Computed properties of Y3CuS6 (P-1)

This crystal was derived from Y3CuO6 (P-1) by replacing O by S.

Structure relaxed by r2SCAN in our DFT code. Also run on that structure: the hybrid HSE06 (our DFT code). Relaxed separately: PBEsol (VASP) and the machine-learned potential MACE-MPA-0.

Computing times, on virtual CPUs of a shared AMD EPYC server
Method | k-points | One run
r2SCAN (our DFT code) | 8×5×4 | 1.9 min on 1 CPU
r2SCAN (GPAW) | 8×5×4 | not given
PBEsol (VASP) | 8×5×4 | not given
r2SCAN+D3(BJ)-ATM (our DFT code) | 8×5×4 | 62 s on 1 CPU
MGGAC (VASP) | 8×5×4 | not given
B3LYP (our DFT code) | 5×3×3 | 53 s on 2 CPUs
HSE06 (our DFT code) | 5×3×3 | 58 s on 2 CPUs
MACE-MPA-0 | n/a | under 1 s on 1 CPU
One run is the wall time to compute the 10-atom cell from scratch, at fixed geometry with those k-points, plus any analysis of its bands, orbitals and charges, which differs between methods.

The formation energy's elemental references include the S8 molecule.

Method | Band gap (eV) | Formation energy (eV/atom) | Volume per atom (Å³) | Bulk modulus (GPa)
r2SCAN | 0.25 | −1.783 | 22.21 | n/a
HSE06 | 0.65 | n/a | n/a | n/a
PBEsol | 0.12 | −1.553 | 21.24 | n/a
MACE-MPA-0 | n/a | −1.489 | 22.54 | 61

The hybrid B3LYP in our DFT code disagrees on the band gap, giving 1.04 eV.

At 0 K, MACE-MPA-0 finds a vibration that is very soft or unstable.

The crystal is triclinic (P-1). Its primitive cell in extended XYZ format, in Å:
10
Lattice="4.1281 -0.2327 0.0084 -0.5273 6.5996 -0.0024 -1.6824 -0.0675 8.1841" pbc="T T T"
S -0.205 5.498 2.48
S 2.123 0.801 5.71
S -0.268 1.988 3.26
S 2.186 4.312 4.93
S -0.247 4.658 7.978
S 2.165 1.641 0.212
Cu -0.841 -0.034 4.092
Y 0 0 0
Y 0.076 2.845 5.931
Y 1.843 3.455 2.259

Cu has 4 S at 2.26 Å.